Relaxed structures: MgO

In strained MgO, one O atom in 16 was replaced by N, F or P. All runs used one cell of 32 atoms, in which the atoms and the lattice normal to the strained plane relaxed.

N substituting for O in MgO (I4/mmm), under -1.2% of biaxial strain in the (001) plane, 1 in 16, spin-polarized, relaxed in PBE (VASP):
{"group": "I4/mmm", "cell": {"a": 8.392, "c": 8.621}, "sites": [["Mg", "4d", 0, 0.5, 0.25], ["Mg", "4e", 0, 0, 0.2568], ["Mg", "8f", 0.25, 0.25, 0.25], ["Mg", "8i", 0, 0.2508, 0], ["Mg", "8j", 0, 0.2503, 0.5], ["N", "2a", 0, 0, 0], ["O", "2b", 0, 0, 0.5], ["O", "4c", 0, 0.5, 0], ["O", "8h", 0.2473, 0.2473, 0.5], ["O", "16n", 0, 0.2501, 0.2505]]}

F substituting for O in MgO (I4/mmm), under -1.2% of biaxial strain in the (001) plane, 1 in 16, spin-polarized, relaxed in PBE (VASP):
{"group": "I4/mmm", "cell": {"a": 8.392, "c": 8.772}, "sites": [["F", "2a", 0, 0, 0], ["Mg", "4d", 0, 0.5, 0.25], ["Mg", "4e", 0, 0, 0.2634], ["Mg", "8f", 0.25, 0.25, 0.25], ["Mg", "8i", 0, 0.2593, 0], ["Mg", "8j", 0, 0.2509, 0.5], ["O", "2b", 0, 0, 0.5], ["O", "4c", 0, 0.5, 0], ["O", "8h", 0.2484, 0.2484, 0], ["O", "16n", 0, 0.2489, 0.2492]]}

P substituting for O in MgO (I4/mmm), under -1.2% of biaxial strain in the (001) plane, 1 in 16, spin-polarized, relaxed in PBE (VASP):
{"group": "I4/mmm", "cell": {"a": 8.392, "c": 8.936}, "sites": [["Mg", "4d", 0, 0.5, 0.25], ["Mg", "4e", 0, 0, 0.2681], ["Mg", "8f", 0.25, 0.25, 0.25], ["Mg", "8i", 0, 0.2716, 0], ["Mg", "8j", 0, 0.2489, 0.5], ["O", "2b", 0, 0, 0.5], ["O", "4c", 0, 0.5, 0], ["O", "8h", 0.2467, 0.2467, 0.5], ["O", "16n", 0, 0.2548, 0.2589], ["P", "2a", 0, 0, 0]]}
